Relaxed structures: SbI3

In SbI3, every I atom was replaced by Cl or Br. Each began in the structure of SbI3, and the atoms and the lattice relaxed within its symmetry.

SbCl3 (R-3), relaxed in PBE+D3(BJ) (VASP):
{"group": "R-3", "cell": {"a": 7.133, "c": 17.505}, "sites": [["Cl", "18f", 0.0156, 0.723, 0.2483], ["Sb", "6c", 0, 0, 0.1695]]}

SbBr3 (R-3), relaxed in PBE+D3(BJ) (VASP):
{"group": "R-3", "cell": {"a": 7.007, "c": 19.017}, "sites": [["Br", "18f", 0.0016, 0.3234, 0.7474], ["Sb", "6c", 0, 0, 0.1695]]}
